Relaxed structures: GaN

Biaxial strain was applied to GaN in the (110) plane. Positive strain is tensile. The atoms and the rest of the lattice relaxed, so that the only stress is the imposed one.

GaN (F-43m), relaxed in PW91 (GPAW):
{"group": "F-43m", "cell": {"a": 4.594}, "sites": [["Ga", "4a", 0, 0, 0], ["N", "4c", 0.25, 0.25, 0.25]]}

GaN (F-43m), -2.4% biaxial strain in the (110) plane, relaxed in PBEsol (VASP):
{"group": "Imm2", "cell": {"a": 3.103, "b": 3.227, "c": 4.389}, "sites": [["Ga", "2a", 0, 0, 0.0034], ["N", "2b", 0, 0.5, 0.2466]]}

GaN (F-43m), -2.4% biaxial strain in the (110) plane, relaxed in PW91 (GPAW):
{"group": "Imm2", "cell": {"a": 3.171, "b": 3.301, "c": 4.484}, "sites": [["Ga", "2a", 0, 0, 0.0035], ["N", "2b", 0, 0.5, 0.2465]]}

GaN (F-43m), -2.4% biaxial strain in the (110) plane, relaxed in PBE (CP2K):
{"group": "Imm2", "cell": {"a": 3.15, "b": 3.274, "c": 4.455}, "sites": [["Ga", "2a", 0, 0, 0.0031], ["N", "2b", 0, 0.5, 0.2469]]}

GaN (F-43m), -1.2% biaxial strain in the (110) plane, relaxed in PBEsol (VASP):
{"group": "Imm2", "cell": {"a": 3.141, "b": 3.202, "c": 4.443}, "sites": [["Ga", "2a", 0, 0, 0.0015], ["N", "2b", 0, 0.5, 0.2485]]}

GaN (F-43m), -1.2% biaxial strain in the (110) plane, relaxed in PW91 (GPAW):
{"group": "Imm2", "cell": {"a": 3.21, "b": 3.273, "c": 4.539}, "sites": [["Ga", "2a", 0, 0, 0.0016], ["N", "2b", 0, 0.5, 0.2484]]}

GaN (F-43m), -1.2% biaxial strain in the (110) plane, relaxed in PBE (CP2K):
{"group": "Imm2", "cell": {"a": 3.189, "b": 3.249, "c": 4.51}, "sites": [["Ga", "2a", 0, 0, 0.0014], ["N", "2b", 0, 0.5, 0.2486]]}

GaN (F-43m), +1.2% biaxial strain in the (110) plane, relaxed in PBEsol (VASP):
{"group": "Imm2", "cell": {"a": 3.159, "b": 3.218, "c": 4.55}, "sites": [["Ga", "2a", 0, 0, 0.0013], ["N", "2b", 0, 0.5, 0.2487]]}

GaN (F-43m), +1.2% biaxial strain in the (110) plane, relaxed in PW91 (GPAW):
{"group": "Imm2", "cell": {"a": 3.226, "b": 3.288, "c": 4.649}, "sites": [["Ga", "2a", 0, 0, 0.9987], ["N", "2b", 0, 0.5, 0.7513]]}

GaN (F-43m), +1.2% biaxial strain in the (110) plane, relaxed in PBE (CP2K):
{"group": "Imm2", "cell": {"a": 3.208, "b": 3.266, "c": 4.619}, "sites": [["Ga", "2a", 0, 0, 0.0011], ["N", "2b", 0, 0.5, 0.2489]]}

GaN (F-43m), +2.4% biaxial strain in the (110) plane, relaxed in PBEsol (VASP):
{"group": "Imm2", "cell": {"a": 3.141, "b": 3.256, "c": 4.604}, "sites": [["Ga", "2a", 0, 0, 0.0023], ["N", "2b", 0, 0.5, 0.2477]]}

GaN (F-43m), +2.4% biaxial strain in the (110) plane, relaxed in PW91 (GPAW):
{"group": "Imm2", "cell": {"a": 3.206, "b": 3.326, "c": 4.704}, "sites": [["Ga", "2a", 0, 0, 0.9976], ["N", "2b", 0, 0.5, 0.7524]]}

GaN (F-43m), +2.4% biaxial strain in the (110) plane, relaxed in PBE (CP2K):
{"group": "Imm2", "cell": {"a": 3.191, "b": 3.305, "c": 4.674}, "sites": [["Ga", "2a", 0, 0, 0.9981], ["N", "2b", 0, 0.5, 0.7519]]}

GaN (F-43m), +2.4% biaxial strain in the (110) plane, other dimensions held, relaxed in PBEsol (VASP):
{"group": "Imm2", "cell": {"a": 3.18, "b": 3.256, "c": 4.604}, "sites": [["Ga", "2a", 0, 0, 0.0014], ["N", "2b", 0, 0.5, 0.2486]]}

GaN (F-43m), +2.4% biaxial strain in the (110) plane, other dimensions held, relaxed in PW91 (GPAW):
{"group": "Imm2", "cell": {"a": 3.249, "b": 3.326, "c": 4.704}, "sites": [["Ga", "2a", 0, 0, 0.9986], ["N", "2b", 0, 0.5, 0.7514]]}

GaN (F-43m), +2.4% biaxial strain in the (110) plane, other dimensions held, relaxed in PBE (CP2K):
{"group": "Imm2", "cell": {"a": 3.228, "b": 3.305, "c": 4.674}, "sites": [["Ga", "2a", 0, 0, 0.9988], ["N", "2b", 0, 0.5, 0.7512]]}
